Relaxed structures: WMoO4

In WMoO4, every Mo atom was replaced by Ru, Hf or Ir. Each began in the structure of WMoO4, and the atoms and the lattice relaxed within its symmetry.

WHfO4 (P-6m2), held on the lattice of WMoO4, relaxed in PBE+D3(BJ) (VASP):
{"group": "P-6m2", "cell": {"a": 2.823, "c": 9.996}, "sites": [["Hf", "1b", 0, 0, 0.5], ["O", "2g", 0, 0, 0.124], ["O", "2i", "2/3", "1/3", 0.3773], ["W", "1e", "2/3", "1/3", 0]]}
